Relaxed structures: AgInO2

The amount of Sb in AgInO2 was varied, by putting it in place of one In atom in cells of 52, 28 and 16 atoms. In each cell the atoms and the lattice relaxed.

AgInO2 (R-3m), relaxed in r2SCAN+rVV10:
{"group": "R-3m", "cell": {"a": 3.267, "c": 18.919}, "sites": [["Ag", "3a", 0, 0, 0], ["In", "3b", 0, 0, 0.5], ["O", "6c", 0, 0, 0.1097]]}

Sb substituting for In in AgInO2 (R-3m), 7.69% Sb, relaxed in r2SCAN:
{"group": "R-3", "cell": {"a": 11.84, "c": 19.137}, "sites": [["Ag", "3b", 0, 0, 0.5], ["Ag", "18f", 0.0225, 0.5885, 0.1672], ["Ag", "18f", 0.0509, 0.176, 0.8327], ["In", "18f", 0.0234, 0.5892, 0.6672], ["In", "18f", 0.0515, 0.1795, 0.3341], ["O", "6c", 0, 0, 0.3906], ["O", "18f", 0.0223, 0.5879, 0.2775], ["O", "18f", 0.0244, 0.5894, 0.0572], ["O", "18f", 0.0476, 0.1661, 0.9446], ["O", "18f", 0.0522, 0.1802, 0.7227], ["Sb", "3a", 0, 0, 0]]}

Sb substituting for In in AgInO2 (R-3m), 7.69% Sb, relaxed in PBEsol:
{"group": "R-3", "cell": {"a": 11.847, "c": 18.963}, "sites": [["Ag", "3a", 0, 0, 0], ["Ag", "18f", 0.0225, 0.434, 0.667], ["Ag", "18f", 0.0511, 0.8743, 0.3326], ["In", "18f", 0.0233, 0.4341, 0.1672], ["In", "18f", 0.0514, 0.8719, 0.8342], ["O", "6c", 0, 0, 0.1089], ["O", "18f", 0.0228, 0.4346, 0.7767], ["O", "18f", 0.0244, 0.4352, 0.5576], ["O", "18f", 0.0486, 0.8793, 0.4435], ["O", "18f", 0.0518, 0.8721, 0.2231], ["Sb", "3b", 0, 0, 0.5]]}

Sb substituting for In in AgInO2 (R-3m), 7.69% Sb, relaxed in r2SCAN+rVV10:
{"group": "R-3", "cell": {"a": 11.777, "c": 19.103}, "sites": [["Ag", "3a", 0, 0, 0], ["Ag", "18f", 0.0224, 0.4339, 0.6671], ["Ag", "18f", 0.051, 0.8745, 0.3328], ["In", "18f", 0.0234, 0.4342, 0.1672], ["In", "18f", 0.0515, 0.872, 0.8341], ["O", "6c", 0, 0, 0.1091], ["O", "18f", 0.0223, 0.4344, 0.7772], ["O", "18f", 0.0244, 0.435, 0.5575], ["O", "18f", 0.0476, 0.8814, 0.4444], ["O", "18f", 0.0522, 0.872, 0.2229], ["Sb", "3b", 0, 0, 0.5]]}

Sb substituting for In in AgInO2 (R-3m), 14.3% Sb, relaxed in r2SCAN:
{"group": "R-3", "cell": {"a": 8.741, "c": 19.09}, "sites": [["Ag", "3a", 0, 0, 0], ["Ag", "18f", 0.0489, 0.8038, 0.6672], ["In", "18f", 0.0453, 0.81, 0.1669], ["O", "6c", 0, 0, 0.11], ["O", "18f", 0.0459, 0.8076, 0.7773], ["O", "18f", 0.0476, 0.8111, 0.5567], ["Sb", "3b", 0, 0, 0.5]]}

Sb substituting for In in AgInO2 (R-3m), 14.3% Sb, relaxed in PBEsol:
{"group": "R-3", "cell": {"a": 8.739, "c": 18.939}, "sites": [["Ag", "3b", 0, 0, 0.5], ["Ag", "18f", 0.0499, 0.2465, 0.1672], ["In", "18f", 0.0453, 0.2352, 0.667], ["O", "6c", 0, 0, 0.3904], ["O", "18f", 0.0461, 0.2387, 0.2767], ["O", "18f", 0.0479, 0.237, 0.0573], ["Sb", "3a", 0, 0, 0]]}

Sb substituting for In in AgInO2 (R-3m), 14.3% Sb, relaxed in r2SCAN+rVV10:
{"group": "R-3", "cell": {"a": 8.688, "c": 19.074}, "sites": [["Ag", "3a", 0, 0, 0], ["Ag", "18f", 0.0486, 0.8042, 0.6672], ["In", "18f", 0.0454, 0.81, 0.1668], ["O", "6c", 0, 0, 0.1096], ["O", "18f", 0.0459, 0.8075, 0.7771], ["O", "18f", 0.0473, 0.8122, 0.5569], ["Sb", "3b", 0, 0, 0.5]]}

Sb substituting for In in AgInO2 (R-3m), 25% Sb, relaxed in r2SCAN:
{"group": "R-3m", "cell": {"a": 6.668, "c": 19.062}, "sites": [["Ag", "3a", 0, 0, 0], ["Ag", "9e", 0, 0.5, 0], ["In", "9d", 0, 0.5, 0.5], ["O", "6c", 0, 0, 0.1105], ["O", "18h", 0.0051, 0.5025, 0.89], ["Sb", "3b", 0, 0, 0.5]]}

Sb substituting for In in AgInO2 (R-3m), 25% Sb, relaxed in PBEsol:
{"group": "R-3m", "cell": {"a": 6.661, "c": 18.927}, "sites": [["Ag", "3a", 0, 0, 0], ["Ag", "9e", 0, 0.5, 0], ["In", "9d", 0, 0.5, 0.5], ["O", "6c", 0, 0, 0.1101], ["O", "18h", 0.0041, 0.502, 0.8906], ["Sb", "3b", 0, 0, 0.5]]}

Sb substituting for In in AgInO2 (R-3m), 25% Sb, relaxed in r2SCAN+rVV10:
{"group": "R-3m", "cell": {"a": 6.63, "c": 19.04}, "sites": [["Ag", "3b", 0, 0, 0.5], ["Ag", "9d", 0, 0.5, 0.5], ["In", "9e", 0, 0.5, 0], ["O", "6c", 0, 0, 0.3897], ["O", "18h", 0.0049, 0.5024, 0.3903], ["Sb", "3a", 0, 0, 0]]}
